Computed properties of Ba5CuZn4 (P4/mmm)

This crystal was built from Ba5AgZn4 (P4/mmm) by replacing Ag by Cu.

How was it computed?
The geometry is from r2SCAN (our DFT code, 500 eV cutoff) under symmetry constraints. Values from PBEsol (our DFT code), the machine-learned potential PET-MAD-S 1.6 and GAM (VASP) follow a separate relaxation.

Computing times, on virtual CPUs of a shared AMD EPYC server
Method | k-points | One run
r2SCAN (our DFT code) | 8×8×2 | 1.7 min on 1 CPU
PBEsol (our DFT code) | 8×8×2 | 45 s on 1 CPU
GAM (VASP) | 8×8×2 | not given
PET-MAD-S 1.6 | n/a | under 1 s on 1 CPU
One run is the wall time to compute the 10-atom cell from scratch, at fixed geometry with those k-points, plus any analysis of its bands, orbitals and charges, which differs between methods.

GAM is a nonseparable gradient functional of the Minnesota family, made for molecules, including those with transition metals. The density of states is a broadened average over interpolated bands, and can be 20% or more from the value at the Fermi level itself.

Where are the atoms?
The crystal is tetragonal (P4/mmm). Its primitive cell in POSCAR format:
Ba5CuZn4
1.0
4.0212 0 0
0 4.0212 0
0 0 20.5025
Zn Cu Ba
4 1 5
Direct
0.5 0.5 0.1018
0.5 0.5 0.8982
0.5 0.5 0.3031
0.5 0.5 0.6969
0.5 0.5 0.5
0 0 0
0 0 0.202
0 0 0.798
0 0 0.405
0 0 0.595

What does the calculation predict?
Property | r2SCAN | PBEsol | PET-MAD-S 1.6 | GAM
Formation energy (eV/atom) | −0.097 | −0.075 | −0.137 | 0.038
Volume per atom (Å³) | 33.15 | 30.97 | 32.91 | 36.90
Bulk modulus (GPa) | 23 | 25 | 24 | n/a
Density of states at E_F (states/eV per atom) | 0.87 | 0.87 | n/a | 0.97
Shear modulus (GPa) | 13 | 15 | 15 | n/a
Debye temperature from elasticity (K) | 167 | 173 | 175 | n/a
Highest phonon at Γ (cm⁻¹) | n/a | 106 | 104 | n/a

It has no band gap in r2SCAN.

What is known of its stability?
At 0 K, PBEsol finds no imaginary vibration at the zone centre.